Cu2HgTiSe2Te2 (C2)

Cu2HgTiSe2Te2 was built from Cu2HgGeSe2Te2 (C2) by replacing Ge by Ti.

Method
Structure relaxed by r2SCAN in the program VASP. Also run on that structure: the hybrid HSE06 (VASP). Relaxed separately: PBEsol (VASP) and the machine-learned potential MACE-MPA-0.

Computing times, on virtual CPUs of a shared Intel Xeon server
Method | k-points | One run
r2SCAN (VASP) | 7×7×7 | not given
r2SCAN (GPAW) | 7×7×7 | 9.2 min on 8 CPUs
PBEsol (VASP) | 7×7×7 | not given
HSE06 (VASP) | 6×6×6 | not given
MACE-MPA-0 | n/a | under 1 s on 1 CPU
One run is the wall time to compute the 8-atom cell from scratch, at fixed geometry with those k-points, plus any analysis of its bands, orbitals and charges, which differs between methods. HSE06 (VASP) takes its exact exchange from every second k-point along each axis.

Spin-orbit coupling is left out of the properties listed below, though the crystal holds Hg and Te.

Structure
The crystal is monoclinic (C2). Its primitive cell in fractional coordinates:
a, b, c = 7.232, 7.232, 5.944 Å; α, β, γ = 114.01°, 114.01°, 48.63°
Cu 0.2511 0.2474 0.2739
Cu 0.7526 0.7489 0.7261
Ti 0.9671 0.0329 0.5
Se 0.9006 0.3701 0.4035
Se 0.6299 0.0994 0.5965
Te 0.367 0.9077 0.8677
Te 0.0923 0.633 0.1323
Hg 0.5064 0.4936 0

Ti has 2 Se at 2.42 and 2 Te at 2.64 Å; Cu has 2 Se at 2.42 and 2 Te at 2.58 to 2.59 Å; Hg has 2 Se at 2.74 and 2 Te at 2.81 Å.

Properties
Property | Method and value
Band gap (eV) | r2SCAN gives 0.19, HSE06 gives 0.78, PBEsol gives 0.04
Formation energy (eV/atom) | r2SCAN gives −0.442, PBEsol gives −0.313, MACE-MPA-0 gives −0.368
Volume per atom (Å³) | r2SCAN gives 26.09, PBEsol gives 25.33, MACE-MPA-0 gives 27.06
Bulk modulus (GPa) | MACE-MPA-0 gives 43

Stability
At 0 K, MACE-MPA-0 finds no imaginary vibration in a supercell of 64 atoms.